Ca3BeN2O (P4/mmm)

The starting structure is a calculated one, made by putting other elements into a structure from the Materials Project or the Crystallography Open Database and relaxing it with the learned potential PET-OMat.

How was it computed?
We optimised the atoms and lattice with plane-wave r2SCAN in VASP, keeping the symmetry. We then ran the hybrid HSE06 (Quantum ESPRESSO) on the result.

Computing times, on virtual CPUs of a shared AMD EPYC server
Method | k-points | One run
r2SCAN (VASP) | 7×7×3 | not given
rSCAN (VASP) | 7×7×3 | not given
HSE06 (Quantum ESPRESSO) | 4×4×2 | 3.4 min on 16 CPUs
DD-r2SCANH (VASP) | 4×4×2 | not given
One run is the wall time to compute the 7-atom cell from scratch, at fixed geometry with those k-points, plus any analysis of its bands, orbitals and charges, which differs between methods. One run of DD-r2SCANH (VASP) leaves out the run for its permittivity.

For the thermal conductivity, force constants were fitted to randomly displaced supercells, with k-meshes of their own, for the phonons' Boltzmann equation with three-phonon, four-phonon and isotope scattering. The crystal is perfect, ordered and at its 0 K volume, and conduction and scattering by electrons are left out. With r2SCAN or PBEsol, half of about 90 measured crystals came within a fifth and nine in ten within a factor of 2, not counting the softest and most anharmonic, for which no value is given. Where no program gave Born charges under r2SCAN, PBEsol's were used, which in eleven tests changed a value by up to 4%. A random alloy can conduct several times less than an ordered one, and tens of times less if its masses differ widely. A learned potential lacks long-range dipole forces, and is typically 10 to 25% from DFT.

What does the calculation predict?
Property | Method and value
Band gap (eV) | r2SCAN gives 1.71, HSE06 gives 2.26
Formation energy (eV/atom) | r2SCAN gives −1.759
Volume per atom (Å³) | r2SCAN gives 14.32
Mean lattice thermal conductivity at 300 K (W/(m K)) | r2SCAN gives 12.1

In r2SCAN the gap is indirect; the valence edge is mainly N p; the conduction edge is mainly Ca s, N s and N p. The hybrid DD-r2SCANH in the program VASP disagrees on the band gap, giving 2.92 eV.

What is known of its stability?
At 0 K, r2SCAN finds no imaginary vibration at the zone centre.

Where are the atoms?
data_Ca3BeN2O
_symmetry_space_group_name_H-M 'P4/mmm'
_symmetry_Int_Tables_number 123
_cell_length_a 3.512
_cell_length_b 3.512
_cell_length_c 8.125
_cell_angle_alpha 90
_cell_angle_beta 90
_cell_angle_gamma 90
loop_
_atom_site_label
_atom_site_fract_x
_atom_site_fract_y
_atom_site_fract_z
Be1 0 0 0.5
N1 0 0 0.3114
O1 0.5 0.5 0
Ca1 0 0 0
Ca2 0.5 0.5 0.2832